Relaxed structures: MgZn2O3

One point defect at a time was put into MgZn2O3: Zn vacancy (site 2 of 4); Mg-on-Zn antisite (site 3 of 4). The perfect cell has 36 atoms. Its lattice was held, and the atoms relaxed.

MgZn2O3 (Cm), relaxed in PBE (VASP):
{"group": "Cm", "cell": {"a": 11.936, "b": 3.3, "c": 7.752, "beta": 104.44}, "sites": [["Mg", "2a", 0.0572, 0, 0.6112], ["Mg", "2a", 0.1107, 0, 0.2183], ["O", "2a", 0.0949, 0.5, 0.0734], ["O", "2a", 0.1491, 0.5, 0.6811], ["O", "2a", 0.26, 0, 0.404], ["O", "2a", 0.3166, 0, 0.0169], ["O", "2a", 0.4305, 0.5, 0.7371], ["O", "2a", 0.4868, 0.5, 0.3503], ["Zn", "2a", 0.221, 0.5, 0.943], ["Zn", "2a", 0.2783, 0.5, 0.5566], ["Zn", "2a", 0.3901, 0, 0.2804], ["Zn", "2a", 0.4441, 0, 0.8883]]}

A neutral Zn vacancy (site 2 of 4) in MgZn2O3 (Cm), 36-atom cell, spin-polarized, relaxed in PBE (VASP):
35
Lattice="-1.9474 0 7.5034 5.9681 -4.9493 0.0118 5.9681 4.9493 0.0118" pbc="T T T"
O 3.75 -0.001 0.129
O 9.718 1.651 0.141
O 9.477 -1.65 0.287
O 6.939 -3.302 0.552
O 6.939 0.002 0.552
O 7.14 3.3 0.712
Mg 6.898 -1.65 1.636
Mg 0.871 0.012 1.633
Mg 6.839 1.637 1.645
Zn 4.104 -3.298 2.111
Zn 4.104 -0.001 2.111
Zn 4.12 3.3 2.123
O 5.136 -1.65 2.628
O 5.121 1.648 2.639
O 11.089 0.002 2.65
O 2.308 0.007 3.036
O 8.276 1.643 3.047
O 8.274 -1.65 3.08
Zn 2.255 -1.65 4.161
Zn 8.221 -0.008 4.218
Zn 2.253 1.658 4.206
Mg 5.471 -1.65 4.592
Mg -0.49 -0.002 4.589
Mg 5.478 1.652 4.601
O 6.438 -3.296 5.124
O 6.438 -0.004 5.124
O 6.451 3.3 5.121
O 9.684 0.19 5.44
O 3.716 1.459 5.428
O 3.7 -1.65 5.541
Zn 3.561 -3.308 6.676
Zn 3.561 0.008 6.676
Zn 0.767 -1.65 7.067
Zn 6.781 0.001 7.086
Zn 0.813 1.649 7.074

A neutral Mg-on-Zn antisite (site 3 of 4) in MgZn2O3 (Cm), 36-atom cell, relaxed in PBE (VASP):
36
Lattice="-1.9474 0 7.5034 5.9681 -4.9493 0.0118 5.9681 4.9493 0.0118" pbc="T T T"
O 9.716 -1.647 0.144
O 3.747 0 0.134
O 9.716 1.647 0.144
O 6.958 -3.303 0.567
O 6.958 0 0.563
O 6.958 3.303 0.567
Mg 0.885 0 1.648
Mg 6.865 -1.653 1.652
Mg 6.865 1.653 1.652
Zn 4.099 -3.295 2.114
Zn 4.107 0 2.113
Zn 4.099 3.295 2.114
O 5.125 -1.65 2.639
O 5.125 1.65 2.639
O 11.083 0 2.664
O 2.312 0 3.039
O 8.276 -1.631 3.058
O 8.276 1.631 3.058
Zn 2.239 -1.656 4.176
Mg 8.225 0 4.197
Zn 2.239 1.656 4.176
Mg 5.461 -1.644 4.601
Mg -0.496 0 4.6
Mg 5.461 1.644 4.601
O 6.425 -3.294 5.128
O 6.45 0 5.105
O 6.425 3.294 5.128
O 3.703 -1.651 5.54
O 9.671 0 5.543
O 3.703 1.651 5.54
Zn 3.577 -3.306 6.675
Zn 3.568 0 6.674
Zn 3.577 3.306 6.675
Zn 0.805 -1.651 7.083
Zn 6.765 0 7.079
Zn 0.805 1.651 7.083
